Relaxed structures: HgZnSe2

In HgZnSe2, every Zn atom was replaced by Mg or Cd. Each began in the structure of HgZnSe2, and the atoms and the lattice relaxed within its symmetry.

HgCdSe2 (P3m1), held on the lattice of HgZnSe2, relaxed in PBEsol (Quantum ESPRESSO):
{"group": "P3m1", "cell": {"a": 4.139, "c": 6.871}, "sites": [["Cd", "1b", "1/3", "2/3", 0.0003], ["Hg", "1c", "2/3", "1/3", 0.5038], ["Se", "1b", "1/3", "2/3", 0.3703], ["Se", "1c", "2/3", "1/3", 0.8755]]}
